Crystal record: CoPt3Cu2 (P3m1)

The starting structure is that of Cu (Fm-3m), with 1/2 of the Cu replaced by Pt and 1/6 of the Cu replaced by Co in one ordered arrangement.

Structure relaxed by PBEsol in the program VASP. Also run on that structure: r2SCAN (VASP). Relaxed separately: the machine-learned potential MACE-MPA-0.

Computing times, on virtual CPUs of a shared server
Method | k-points | One run
PBEsol (VASP) | 15×15×3 | 1.7 min on 4 CPUs
r2SCAN (VASP) | 15×15×3 | 7.6 min on 6 CPUs
MACE-MPA-0 | n/a | under 1 s on 1 CPU
One run is the wall time to compute the 6-atom cell from scratch, at fixed geometry with those k-points, plus any analysis of its bands, orbitals and charges, which differs between methods.

The density of states is a broadened average over interpolated bands, and can be 20% or more from the value at the Fermi level itself. Bulk CoPt3Cu2 was computed with parallel spins. At its relaxed geometry under PBEsol, one antiparallel start ends about 240 meV per magnetic atom higher, and no other order was tried.

Trigonal, P3m1 (No. 156), with a = 2.681 Å, c = 12.843 Å
Co 1b (1/3, 2/3, 0.1748)
Cu 1c (2/3, 1/3, 0.3273), 1b (1/3, 2/3, 0.6615)
Pt 1a (0, 0, 0.0150), 1a (0, 0, 0.4947), 1c (2/3, 1/3, 0.8267)

Formation energy (eV/atom): PBEsol gives −0.044, MACE-MPA-0 gives −0.070
Bulk modulus (GPa): MACE-MPA-0 gives 205
Density of states within 0.4 eV of E_F (states/eV per atom): PBEsol gives 0.81, r2SCAN gives 0.63

At 0 K, MACE-MPA-0 finds no imaginary vibration at the zone centre.